Relaxed structures: GdScO2

In GdScO2 at 12 GPa, every Gd atom was replaced by Na, Y or La. Each began in the structure of GdScO2, and the atoms and the lattice relaxed at 12 GPa within its symmetry.

GdScO2 (R-3m), at 12 GPa, spin-polarized, relaxed in PBEsol+U (VASP):
{"group": "R-3m", "cell": {"a": 3.476, "c": 17.981}, "sites": [["Gd", "3a", 0, 0, 0], ["O", "6c", 0, 0, 0.3912], ["Sc", "3b", 0, 0, 0.5]]}

GdScO2 (R-3m), at 12 GPa, spin-polarized, relaxed in HISS (our DFT code):
{"group": "R-3m", "cell": {"a": 3.516, "c": 17.9}, "sites": [["Gd", "3a", 0, 0, 0], ["O", "6c", 0, 0, 0.3908], ["Sc", "3b", 0, 0, 0.5]]}

GdScO2 (R-3m), at 12 GPa, spin-polarized, relaxed in HSE06 (our DFT code):
{"group": "R-3m", "cell": {"a": 3.509, "c": 17.944}, "sites": [["Gd", "3a", 0, 0, 0], ["O", "6c", 0, 0, 0.3909], ["Sc", "3b", 0, 0, 0.5]]}

NaScO2 (R-3m), at 12 GPa, relaxed in PBEsol (our DFT code):
{"group": "R-3m", "cell": {"a": 3.298, "c": 18.052}, "sites": [["Na", "3a", 0, 0, 0], ["O", "6c", 0, 0, 0.3996], ["Sc", "3b", 0, 0, 0.5]]}

NaScO2 (R-3m), at 12 GPa, relaxed in r2SCAN (our DFT code):
{"group": "R-3m", "cell": {"a": 3.321, "c": 18.107}, "sites": [["Na", "3a", 0, 0, 0], ["O", "6c", 0, 0, 0.3998], ["Sc", "3b", 0, 0, 0.5]]}

NaScO2 (R-3m), at 12 GPa, relaxed in HISS (our DFT code):
{"group": "R-3m", "cell": {"a": 3.349, "c": 18.285}, "sites": [["Na", "3a", 0, 0, 0], ["O", "6c", 0, 0, 0.4017], ["Sc", "3b", 0, 0, 0.5]]}

NaScO2 (R-3m), at 12 GPa, relaxed in HSE06 (our DFT code):
{"group": "R-3m", "cell": {"a": 3.34, "c": 18.281}, "sites": [["Na", "3a", 0, 0, 0], ["O", "6c", 0, 0, 0.4012], ["Sc", "3b", 0, 0, 0.5]]}

YScO2 (R-3m), at 12 GPa, relaxed in PBEsol (our DFT code):
{"group": "R-3m", "cell": {"a": 3.409, "c": 17.907}, "sites": [["O", "6c", 0, 0, 0.3906], ["Sc", "3b", 0, 0, 0.5], ["Y", "3a", 0, 0, 0]]}

YScO2 (R-3m), at 12 GPa, relaxed in r2SCAN (our DFT code):
{"group": "R-3m", "cell": {"a": 3.432, "c": 18.058}, "sites": [["O", "6c", 0, 0, 0.3906], ["Sc", "3b", 0, 0, 0.5], ["Y", "3a", 0, 0, 0]]}

YScO2 (R-3m), at 12 GPa, relaxed in HISS (our DFT code):
{"group": "R-3m", "cell": {"a": 3.442, "c": 17.9}, "sites": [["O", "6c", 0, 0, 0.3903], ["Sc", "3b", 0, 0, 0.5], ["Y", "3a", 0, 0, 0]]}

YScO2 (R-3m), at 12 GPa, relaxed in HSE06 (our DFT code):
{"group": "R-3m", "cell": {"a": 3.437, "c": 17.936}, "sites": [["O", "6c", 0, 0, 0.3904], ["Sc", "3b", 0, 0, 0.5], ["Y", "3a", 0, 0, 0]]}

LaScO2 (R-3m), at 12 GPa, relaxed in PBEsol (our DFT code):
{"group": "R-3m", "cell": {"a": 3.657, "c": 17.942}, "sites": [["La", "3a", 0, 0, 0], ["O", "6c", 0, 0, 0.3919], ["Sc", "3b", 0, 0, 0.5]]}

LaScO2 (R-3m), at 12 GPa, relaxed in PBEsol+U (VASP):
{"group": "R-3m", "cell": {"a": 3.653, "c": 17.98}, "sites": [["La", "3a", 0, 0, 0], ["O", "6c", 0, 0, 0.3918], ["Sc", "3b", 0, 0, 0.5]]}

LaScO2 (R-3m), at 12 GPa, relaxed in r2SCAN (our DFT code):
{"group": "R-3m", "cell": {"a": 3.689, "c": 18.086}, "sites": [["La", "3a", 0, 0, 0], ["O", "6c", 0, 0, 0.392], ["Sc", "3b", 0, 0, 0.5]]}

LaScO2 (R-3m), at 12 GPa, relaxed in HISS (our DFT code):
{"group": "R-3m", "cell": {"a": 3.705, "c": 17.902}, "sites": [["La", "3a", 0, 0, 0], ["O", "6c", 0, 0, 0.3917], ["Sc", "3b", 0, 0, 0.5]]}

LaScO2 (R-3m), at 12 GPa, relaxed in HSE06 (our DFT code):
{"group": "R-3m", "cell": {"a": 3.694, "c": 17.952}, "sites": [["La", "3a", 0, 0, 0], ["O", "6c", 0, 0, 0.3917], ["Sc", "3b", 0, 0, 0.5]]}
